Relaxed structures: Sc2WRh9

In Sc2WRh9, one Sc atom in 8 was replaced by Cd or Ta. All runs used one cell of 48 atoms, in which the atoms and the lattice relaxed.

Sc2WRh9 (P4/mmm), relaxed in r2SCAN:
{"group": "P4/mmm", "cell": {"a": 3.869, "c": 11.672}, "sites": [["Rh", "1c", 0.5, 0.5, 0], ["Rh", "2e", 0, 0.5, 0.5], ["Rh", "2h", 0.5, 0.5, 0.3303], ["Rh", "4i", 0, 0.5, 0.1576], ["Sc", "2g", 0, 0, 0.3333], ["W", "1a", 0, 0, 0]]}

Sc2WRh9 (P4/mmm), relaxed in PBEsol:
{"group": "P4/mmm", "cell": {"a": 3.846, "c": 11.608}, "sites": [["Rh", "1c", 0.5, 0.5, 0], ["Rh", "2e", 0, 0.5, 0.5], ["Rh", "2h", 0.5, 0.5, 0.3305], ["Rh", "4i", 0, 0.5, 0.1583], ["Sc", "2g", 0, 0, 0.3334], ["W", "1a", 0, 0, 0]]}

Sc2WRh9 (P4/mmm), relaxed in HSE06:
{"group": "P4/mmm", "cell": {"a": 3.855, "c": 11.619}, "sites": [["Rh", "1c", 0.5, 0.5, 0], ["Rh", "2e", 0, 0.5, 0.5], ["Rh", "2h", 0.5, 0.5, 0.3301], ["Rh", "4i", 0, 0.5, 0.1572], ["Sc", "2g", 0, 0, 0.3329], ["W", "1a", 0, 0, 0]]}

Cd substituting for Sc in Sc2WRh9 (P4/mmm), 1 in 8, relaxed in r2SCAN:
{"group": "I4mm", "cell": {"a": 7.741, "c": 23.351}, "sites": [["Cd", "2a", 0, 0, 0.164], ["Rh", "8c", 0.2497, 0.2497, 0.8349], ["Rh", "8c", 0.2498, 0.2498, 0.4998], ["Rh", "8c", 0.2499, 0.2499, 0.6657], ["Rh", "8d", 0, 0.2482, 0.2494], ["Rh", "8d", 0, 0.2484, 0.5791], ["Rh", "8d", 0, 0.2496, 0.7505], ["Rh", "8d", 0, 0.2499, 0.9211], ["Rh", "8d", 0, 0.25, 0.4213], ["Rh", "8d", 0, 0.2516, 0.0782], ["Sc", "2a", 0, 0, 0.334], ["Sc", "2a", 0, 0, 0.6677], ["Sc", "2a", 0, 0, 0.8343], ["Sc", "4b", 0, 0.5, 0.1666], ["Sc", "4b", 0, 0.5, 0.3329], ["W", "2a", 0, 0, 0.4994], ["W", "2a", 0, 0, 0.9989], ["W", "4b", 0, 0.5, 0.0013]]}

Cd substituting for Sc in Sc2WRh9 (P4/mmm), 1 in 8, relaxed in PBEsol:
{"group": "I4mm", "cell": {"a": 7.696, "c": 23.224}, "sites": [["Cd", "2a", 0, 0, 0.1644], ["Rh", "8c", 0.2497, 0.2497, 0.8349], ["Rh", "8c", 0.2498, 0.2498, 0.4999], ["Rh", "8c", 0.2499, 0.2499, 0.6657], ["Rh", "8d", 0, 0.2485, 0.2495], ["Rh", "8d", 0, 0.2486, 0.5794], ["Rh", "8d", 0, 0.2498, 0.7505], ["Rh", "8d", 0, 0.2499, 0.9207], ["Rh", "8d", 0, 0.2499, 0.4209], ["Rh", "8d", 0, 0.2515, 0.0786], ["Sc", "2a", 0, 0, 0.3338], ["Sc", "2a", 0, 0, 0.6677], ["Sc", "2a", 0, 0, 0.8341], ["Sc", "4b", 0, 0.5, 0.1667], ["Sc", "4b", 0, 0.5, 0.333], ["W", "2a", 0, 0, 0.4995], ["W", "2a", 0, 0, 0.999], ["W", "4b", 0, 0.5, 0.0011]]}

Cd substituting for Sc in Sc2WRh9 (P4/mmm), 1 in 8, relaxed in HSE06:
{"group": "I4mm", "cell": {"a": 7.714, "c": 23.239}, "sites": [["Cd", "2a", 0, 0, 0.1638], ["Rh", "8c", 0.2495, 0.2495, 0.6657], ["Rh", "8c", 0.2496, 0.2496, 0.8349], ["Rh", "8c", 0.2498, 0.2498, 0.4999], ["Rh", "8d", 0, 0.2482, 0.2494], ["Rh", "8d", 0, 0.2482, 0.5789], ["Rh", "8d", 0, 0.2494, 0.7507], ["Rh", "8d", 0, 0.2496, 0.9212], ["Rh", "8d", 0, 0.2499, 0.4214], ["Rh", "8d", 0, 0.252, 0.0779], ["Sc", "2a", 0, 0, 0.3342], ["Sc", "2a", 0, 0, 0.6676], ["Sc", "2a", 0, 0, 0.8345], ["Sc", "4b", 0, 0.5, 0.1665], ["Sc", "4b", 0, 0.5, 0.3331], ["W", "2a", 0, 0, 0.4993], ["W", "2a", 0, 0, 0.9989], ["W", "4b", 0, 0.5, 0.0013]]}

Ta substituting for Sc in Sc2WRh9 (P4/mmm), 1 in 8, relaxed in r2SCAN:
{"group": "I4mm", "cell": {"a": 7.737, "c": 23.292}, "sites": [["Rh", "8c", 0.2467, 0.2467, 0.165], ["Rh", "8c", 0.2495, 0.2495, 0.0003], ["Rh", "8c", 0.2496, 0.2496, 0.3346], ["Rh", "8d", 0, 0.2464, 0.0798], ["Rh", "8d", 0, 0.2473, 0.2489], ["Rh", "8d", 0, 0.2501, 0.4214], ["Rh", "8d", 0, 0.2502, 0.5791], ["Rh", "8d", 0, 0.2506, 0.9212], ["Rh", "8d", 0, 0.2507, 0.7497], ["Sc", "2a", 0, 0, 0.3333], ["Sc", "2a", 0, 0, 0.6672], ["Sc", "2a", 0, 0, 0.8327], ["Sc", "4b", 0, 0.5, 0.1668], ["Sc", "4b", 0, 0.5, 0.3332], ["Ta", "2a", 0, 0, 0.1678], ["W", "2a", 0, 0, 0.5003], ["W", "2a", 0, 0, 0.9988], ["W", "4b", 0, 0.5, 0.0002]]}

Ta substituting for Sc in Sc2WRh9 (P4/mmm), 1 in 8, relaxed in PBEsol:
{"group": "I4mm", "cell": {"a": 7.692, "c": 23.169}, "sites": [["Rh", "8c", 0.2471, 0.2471, 0.1651], ["Rh", "8c", 0.2496, 0.2496, 0.0003], ["Rh", "8c", 0.2497, 0.2497, 0.3346], ["Rh", "8d", 0, 0.2468, 0.08], ["Rh", "8d", 0, 0.2476, 0.249], ["Rh", "8d", 0, 0.2501, 0.421], ["Rh", "8d", 0, 0.2502, 0.5795], ["Rh", "8d", 0, 0.2505, 0.7497], ["Rh", "8d", 0, 0.2506, 0.9208], ["Sc", "2a", 0, 0, 0.3332], ["Sc", "2a", 0, 0, 0.6672], ["Sc", "2a", 0, 0, 0.8326], ["Sc", "4b", 0, 0.5, 0.1669], ["Sc", "4b", 0, 0.5, 0.3331], ["Ta", "2a", 0, 0, 0.1679], ["W", "2a", 0, 0, 0.5003], ["W", "2a", 0, 0, 0.9989], ["W", "4b", 0, 0.5, 0.0001]]}

Ta substituting for Sc in Sc2WRh9 (P4/mmm), 1 in 8, relaxed in HSE06:
{"group": "I4mm", "cell": {"a": 7.707, "c": 23.193}, "sites": [["Rh", "8c", 0.2466, 0.2466, 0.1648], ["Rh", "8c", 0.2495, 0.2495, 0.0004], ["Rh", "8c", 0.2496, 0.2496, 0.3348], ["Rh", "8d", 0, 0.2465, 0.0796], ["Rh", "8d", 0, 0.2471, 0.2488], ["Rh", "8d", 0, 0.2502, 0.579], ["Rh", "8d", 0, 0.2502, 0.4216], ["Rh", "8d", 0, 0.2506, 0.9214], ["Rh", "8d", 0, 0.2508, 0.7497], ["Sc", "2a", 0, 0, 0.3335], ["Sc", "2a", 0, 0, 0.6672], ["Sc", "2a", 0, 0, 0.8327], ["Sc", "4b", 0, 0.5, 0.1667], ["Sc", "4b", 0, 0.5, 0.3332], ["Ta", "2a", 0, 0, 0.1677], ["W", "2a", 0, 0, 0.5002], ["W", "2a", 0, 0, 0.9986], ["W", "4b", 0, 0.5, 0.0001]]}
